Relaxed structures from a DFT study of interstitial As in Al2O3 (R-3c)

They can include metastable forms and reference structures, such as a clean host or a free molecule. Learned potentials proposed many of the starting structures, and made any amorphous part.

A periodic cell (Al32AsO48, charge +2, atomic moments summing to 0.7 μB), relaxed in r2SCAN:
81
Lattice="-4.7595 -8.2436 0 -9.5189 0 0 -4.7595 -2.7479 -8.6638" pbc="T T T"
Al -14.287 -8.233 -8.424
Al -9.518 -8.241 -8.423
Al -11.896 -4.107 -8.423
Al -7.14 -4.113 -7.749
O -8.597 -9.623 -7.599
O -15.945 -8.339 -7.598
O -11.174 -8.338 -7.573
O -13.542 -6.75 -7.574
O -10.983 -5.493 -7.573
O -11.159 -2.617 -7.599
O -13.4 -9.572 -7.49
O -8.803 -6.803 -7.489
O -6.166 -5.528 -7.52
O -13.497 -4.205 -7.488
O -8.853 -4.248 -7.52
O -6.403 -2.561 -7.519
Al -11.9 -6.861 -6.742
Al -7.12 -6.891 -6.718
Al -9.558 -2.74 -6.717
Al -4.744 -2.705 -6.718
Al -16.66 -9.608 -6.443
Al -11.917 -9.573 -6.228
Al -14.239 -5.49 -6.227
Al -9.543 -5.52 -6.227
O -10.263 -9.726 -5.43
O -12.627 -8.106 -5.409
O -10.46 -6.869 -5.409
O -15.199 -6.847 -5.43
O -12.614 -5.611 -5.408
O -7.852 -5.599 -5.424
O -10.239 -4.012 -5.432
O -5.499 -3.988 -5.424
O -8.07 -2.754 -5.424
O -15.129 -9.7 -5.325
O -7.827 -8.243 -5.323
O -12.741 -2.645 -5.323
Al -14.244 -8.179 -4.586
Al -9.587 -8.233 -4.586
Al -11.869 -4.172 -4.587
Al -7.141 -4.113 -4.521
Al -11.9 -6.861 -4.084
Al -7.136 -6.783 -4.075
Al -9.455 -2.78 -4.075
Al -4.831 -2.775 -4.075
Al -2.382 -1.365 -3.879
O -11.003 -8.231 -3.251
O -6.164 -8.152 -3.345
O -13.535 -6.951 -3.25
O -8.804 -6.958 -3.288
O -11.162 -5.398 -3.251
O -3.845 -4.131 -3.288
O -11.126 -2.939 -3.345
O -8.773 -1.249 -3.288
O -4.132 -1.248 -3.344
O -6.407 -5.35 -3.24
O -8.581 -4.13 -3.241
O -6.435 -2.858 -3.239
Al -9.509 -5.485 -2.399
Al -4.769 -5.479 -2.399
Al -7.143 -1.376 -2.398
Al -14.201 -8.189 -1.964
Al -9.599 -8.19 -1.963
Al -11.901 -4.204 -1.963
Al -7.141 -4.113 -1.893
As -2.38 -1.367 -1.472
O -12.577 -8.348 -1.102
O -5.511 -6.772 -1.089
O -10.274 -6.705 -1.102
O -12.849 -5.532 -1.101
O -8.082 -5.45 -1.06
O -5.513 -4.261 -1.06
O -10.257 -4.197 -1.088
O -7.829 -2.631 -1.06
O -5.654 -1.373 -1.088
O -8.079 -8.074 -1.005
O -3.243 -2.949 -1.004
O -10.099 -1.318 -1.002
Al -11.9 -6.862 -0.321
Al -7.141 -6.774 -0.202
Al -9.445 -2.782 -0.202
Al -4.836 -2.783 -0.202

A periodic cell (Al32AsO48, charge +2, atomic moments summing to 0.7 μB), relaxed in r2SCAN:
81
Lattice="-4.7595 -8.2436 0 -9.5189 0 0 -4.7595 -2.7479 -8.6638" pbc="T T T"
Al -14.288 -8.26 -8.431
Al -9.509 -8.255 -8.431
Al -11.903 -4.119 -8.432
O -8.581 -9.609 -7.589
O -15.925 -8.387 -7.589
O -11.161 -8.34 -7.579
O -13.536 -6.786 -7.579
O -11.004 -5.507 -7.579
O -11.195 -2.636 -7.59
O -13.364 -9.608 -7.542
O -8.804 -6.779 -7.542
O -6.163 -5.587 -7.485
O -13.532 -4.245 -7.542
O -8.891 -4.246 -7.487
O -6.367 -2.555 -7.484
Al -7.142 -4.13 -6.951
Al -7.137 -6.955 -6.754
Al -9.59 -2.721 -6.755
Al -4.695 -2.714 -6.754
Al -11.9 -6.878 -6.746
Al -16.66 -9.626 -6.309
Al -11.869 -9.567 -6.243
Al -14.244 -5.56 -6.244
Al -9.587 -5.506 -6.244
O -7.827 -5.499 -5.506
O -5.612 -4.041 -5.506
O -7.982 -2.852 -5.506
O -15.017 -9.753 -5.405
O -10.238 -9.728 -5.398
O -12.615 -8.13 -5.421
O -7.853 -8.142 -5.405
O -15.199 -6.893 -5.399
O -10.46 -6.871 -5.421
O -12.626 -5.636 -5.421
O -10.264 -4.015 -5.4
O -12.83 -2.742 -5.405
Al -14.24 -8.249 -4.603
Al -9.543 -8.218 -4.602
Al -11.917 -4.167 -4.602
Al -7.14 -4.131 -4.386
Al -11.9 -6.878 -4.087
Al -7.12 -6.848 -4.112
Al -9.503 -2.79 -4.112
Al -4.798 -2.754 -4.112
O -10.983 -8.245 -3.256
O -6.166 -8.211 -3.311
O -13.542 -6.987 -3.256
O -8.801 -6.934 -3.34
O -11.174 -5.4 -3.256
O -3.881 -4.167 -3.34
O -11.161 -2.934 -3.309
O -8.739 -1.288 -3.342
O -4.094 -1.245 -3.31
O -6.426 -5.399 -3.232
O -8.597 -4.115 -3.231
O -6.399 -2.877 -3.231
Al -2.381 -1.383 -3.081
Al -9.518 -5.498 -2.406
Al -4.768 -5.505 -2.406
Al -7.136 -1.389 -2.407
Al -14.204 -8.209 -1.965
Al -9.595 -8.209 -1.963
Al -11.901 -4.218 -1.964
Al -7.14 -4.13 -1.845
O -8 -8.045 -1.162
O -3.322 -2.921 -1.161
O -10.099 -1.429 -1.164
O -12.587 -8.363 -1.107
O -5.499 -6.797 -1.078
O -10.273 -6.732 -1.105
O -12.841 -5.543 -1.105
O -8.089 -5.461 -1.064
O -5.515 -4.289 -1.064
O -10.27 -4.222 -1.077
O -7.819 -2.646 -1.065
O -5.654 -1.376 -1.078
As -2.379 -1.383 -0.695
Al -11.901 -6.879 -0.273
Al -7.14 -6.788 -0.202
Al -9.442 -2.802 -0.202
Al -4.841 -2.802 -0.203

A periodic cell (Al32AsO48, atomic moments summing to 0.7 μB), relaxed in r2SCAN:
81
Lattice="-4.7595 -8.2436 0 -9.5189 0 0 -4.7595 -2.7479 -8.6638" pbc="T T T"
Al -14.291 -8.224 -8.408
Al -9.407 -8.199 -8.403
Al -11.914 -4.133 -8.443
Al -6.987 -4.186 -8.251
O -8.554 -9.608 -7.554
O -15.926 -8.355 -7.559
O -11.11 -8.335 -7.595
O -13.536 -6.748 -7.585
O -10.988 -5.504 -7.597
O -13.545 -4.236 -7.578
O -11.148 -2.655 -7.607
O -8.762 -6.752 -7.545
O -6.173 -5.55 -7.531
O -6.313 -2.606 -7.523
O -13.428 -9.53 -7.416
O -8.816 -4.31 -7.441
Al -11.896 -6.869 -6.765
Al -7.119 -6.89 -6.658
Al -4.704 -2.746 -6.708
Al -9.55 -2.769 -6.646
Al -16.637 -9.621 -6.26
Al -11.895 -9.644 -6.263
Al -14.263 -5.511 -6.24
Al -9.525 -5.519 -6.216
O -12.622 -8.127 -5.452
O -10.472 -6.885 -5.451
O -15.015 -9.785 -5.415
O -10.242 -9.737 -5.412
O -7.859 -8.15 -5.401
O -15.178 -6.876 -5.424
O -12.625 -5.6 -5.424
O -7.862 -5.642 -5.375
O -10.267 -4.033 -5.379
O -5.479 -4.03 -5.399
O -8.052 -2.776 -5.4
O -12.81 -2.746 -5.412
Al -9.524 -8.244 -4.661
Al -14.258 -8.264 -4.644
Al -7.135 -4.162 -4.563
Al -11.915 -4.12 -4.559
Al -11.941 -6.847 -4.136
Al -9.529 -2.77 -4.07
Al -4.776 -2.743 -4.081
Al -7.17 -6.937 -3.954
O -6.09 -8.356 -3.438
O -11.14 -8.31 -3.358
O -13.541 -6.971 -3.263
O -8.972 -6.953 -3.347
O -11.208 -5.363 -3.276
O -3.85 -4.104 -3.252
O -6.427 -2.904 -3.262
O -8.793 -1.301 -3.264
O -4.065 -1.231 -3.265
O -6.414 -5.425 -3.203
O -8.604 -4.141 -3.246
O -11.179 -2.858 -3.238
Al -2.347 -1.339 -2.454
Al -9.569 -5.467 -2.417
Al -4.718 -5.484 -2.402
Al -7.227 -1.467 -2.42
Al -9.896 -8.192 -2.148
Al -14.271 -8.245 -1.963
Al -11.893 -4.093 -1.919
Al -7.145 -4.13 -1.926
O -7.275 -7.727 -1.783
O -10.405 -6.653 -1.18
O -5.824 -1.476 -1.151
O -12.642 -8.364 -1.09
O -12.781 -5.433 -1.062
O -10.253 -4.208 -1.082
O -5.49 -4.239 -1.075
O -7.919 -2.67 -1.102
O -3.116 -2.649 -1.074
O -10.44 -1.371 -1.063
O -5.267 -6.7 -1.046
O -8.081 -5.444 -1.038
As -8.463 -8.343 -0.547
Al -6.883 -6.663 -0.32
Al -11.929 -6.86 -0.238
Al -9.503 -2.764 -0.242
Al -4.775 -2.762 -0.24
